Crystal record: Mg2Cd4S5Se (Pmm2)

Mg2Cd4S5Se was built from Mg2Pb4S5Se (Pmm2; itself made from PbS by substitution) by replacing Pb by Cd.

Structure relaxed by HSE06 in a DFT program. Relaxed separately: r2SCAN, r2SCAN+SOC and the machine-learned potential MACE-MPA-0.

Computing times, on virtual CPUs of a shared Intel Xeon server
Method | k-points | One run
HSE06 | 7×5×2 | 2.2 min on 4 CPUs
r2SCAN | 7×5×2 | 2.8 min on 1 CPU
r2SCAN+SOC | 7×5×2 | 3.9 min on 2 CPUs
Hartree-Fock | 5×4×2 | 2.5 min on 6 CPUs
MACE-MPA-0 | n/a | under 1 s on 1 CPU
One run is the wall time to compute the 12-atom cell from scratch, at fixed geometry with those k-points, plus any analysis of its bands, orbitals and charges, which differs between methods. Semilocal runs correct the energies, forces and stresses of Hartree-Fock for a coarse k-mesh, and a single run's time leaves them out.

The formation energy's elemental references include the S8 molecule.

The crystal is orthorhombic (Pmm2). Its primitive cell in extended XYZ format, in Å:
12
Lattice="3.8286 0 0 0 5.4177 0 0 0 11.5233" pbc="T T T"
Mg 0 0 11.405
Mg 1.914 2.709 5.774
S 0 2.709 11.486
S 0 2.709 3.962
S 1.914 0 5.798
S 0 2.709 7.608
S 1.914 0 9.645
Se 1.914 0 1.845
Cd 1.914 2.709 1.942
Cd 0 0 3.92
Cd 0 0 7.685
Cd 1.914 2.709 9.593

Band gap (eV): HSE06 gives 1.46, r2SCAN gives 1.03, r2SCAN+SOC gives 1.03
Formation energy (eV/atom): HSE06 gives −0.928, r2SCAN gives −1.017, r2SCAN+SOC gives −1.015, MACE-MPA-0 gives −0.781
Volume per atom (Å³): HSE06 gives 19.92, r2SCAN gives 19.96, r2SCAN+SOC gives 19.95, MACE-MPA-0 gives 20.43
Bulk modulus (GPa): MACE-MPA-0 gives 70
Harmonic-mean electron mass (m_e): r2SCAN gives 0.266
Harmonic-mean hole mass (m_e): r2SCAN gives 0.50

In HSE06 the gap is indirect. Hartree-Fock typically makes a semiconductor's gap 5.9 eV too wide. Hartree-Fock in a DFT program disagrees on the band gap, giving 7.69 eV. PBEsol in a DFT program disagrees on the band gap, giving 0.44 eV.

At 0 K, PBEsol in a DFT program finds no imaginary vibration at the zone centre.